AuBaAs (P-6m2)

This crystal was built from LiBaAs (P-6m2) by replacing Li by Au.

Structure relaxed by PBEsol in the program VASP. Relaxed separately: the machine-learned potential SevenNet-0 and MS2 (GPAW).

Computing times, on virtual CPUs of a shared Intel Xeon server
Method | k-points | One run
PBEsol (VASP) | 9×9×8 | not given
MS2 (GPAW) | 9×9×8 | 92 s on 4 CPUs
SevenNet-0 | n/a | under 1 s on 1 CPU
One run is the wall time to compute the 3-atom cell from scratch, at fixed geometry with those k-points, plus any analysis of its bands, orbitals and charges, which differs between methods.

The Fermi velocity is from interpolated bands, which at times puts it 10 to 20% too low. The density of states is a broadened average over interpolated bands, and can be 20% or more from the value at the Fermi level itself.

Property | PBEsol | SevenNet-0 | MS2
Formation energy (eV/atom) | −0.941 | −0.956 | −0.941
Volume per atom (Å³) | 26.57 | 28.43 | 27.29
Bulk modulus (GPa) | 60 | 47 | n/a
Density of states at E_F (states/eV per atom) | 0.23 | n/a | 0.24
Shear modulus (GPa) | 32 | 17 | n/a
Debye temperature from elasticity (K) | 216 | 162 | n/a
Highest phonon at Γ (cm⁻¹) | 154 | 120 | n/a
Mean Fermi velocity (10⁵ m/s) | 2.6 | n/a | 2.7

It has no band gap in PBEsol.

A sample of this composition has been made, with a cell that fits P63/mmc (Nuss et al., 2009).

At 0 K, PBEsol finds no imaginary vibration at the zone centre.

Hexagonal, P-6m2 (No. 187), with a = 4.497 Å, c = 4.552 Å
Au 1d (1/3, 2/3, 1/2)
As 1f (2/3, 1/3, 1/2)
Ba 1a (0, 0, 0)